Relaxed structures: Mg4Se3Te

The amount of Sb in strained Mg4Se3Te was varied, by putting it in place of one Se atom (site 1 of 3) in cells of 32 and 16 atoms. In each cell the atoms and the lattice normal to the strained plane relaxed.

Mg4Se3Te (Cm), under -1.5% of biaxial strain in the (001) plane ({10-11} on the underlying hexagonal axes), relaxed in PBEsol (VASP):
{"group": "Cm", "cell": {"a": 15.496, "b": 4.244, "c": 7.51, "beta": 117.26}, "sites": [["Mg", "2a", 0.2482, 0, 0.5679], ["Mg", "2a", 0.2599, 0.5, 0.1072], ["Mg", "2a", 0.4879, 0.5, 0.6558], ["Mg", "2a", 0.4992, 0, 0.1591], ["Se", "2a", 0.188, 0.5, 0.3524], ["Se", "2a", 0.4341, 0, 0.7714], ["Se", "2a", 0.4457, 0.5, 0.2802], ["Te", "2a", 0.187, 0, 0.856]]}

Sb substituting for Se (site 1 of 3) in Mg4Se3Te (Cm), under -1.5% of biaxial strain in the (001) plane ({10-11} on the underlying hexagonal axes), 8.33% Sb, spin-polarized, relaxed in PBEsol (VASP):
32
Lattice="2.2417 -8.1859 0 4.5569 -3.152 6.7562 -12.6309 0.941 6.5054" pbc="T T T"
Mg 2.158 -6.137 1.089
Mg 0.972 -1.806 1.089
Se -0.081 -6.695 2.264
Se -1.24 -2.466 2.264
Mg -0.65 -4.578 3.605
Mg 0.408 -8.688 3.788
Mg -3.321 -7.507 4.283
Mg -4.441 -3.418 4.283
Se -2.693 -5.137 5.08
Se -3.894 -1.066 5.179
Te 1.321 -4.038 5.455
Te 2.299 -8.17 5.699
Te -6.742 -4.014 5.683
Te -7.847 0.019 5.683
Mg 2.693 -10.35 7.275
Mg -6.455 -6.167 7.317
Mg 1.528 -6.094 7.275
Mg -7.307 -2.001 7.447
Mg -1.15 -9.115 7.73
Mg -2.392 -5.055 7.674
Se -8.649 -6.768 8.451
Se -0.605 -6.717 8.537
Sb -9.851 -2.698 8.454
Se -1.701 -2.714 8.537
Se -4.553 -5.647 8.963
Se -3.255 -9.691 9.138
Mg -4.047 -7.646 10.489
Mg -5.136 -3.669 10.489
Mg -7.987 -6.587 10.936
Mg -8.768 -2.401 10.974
Se -6.178 -8.22 11.779
Se -7.262 -4.261 11.779
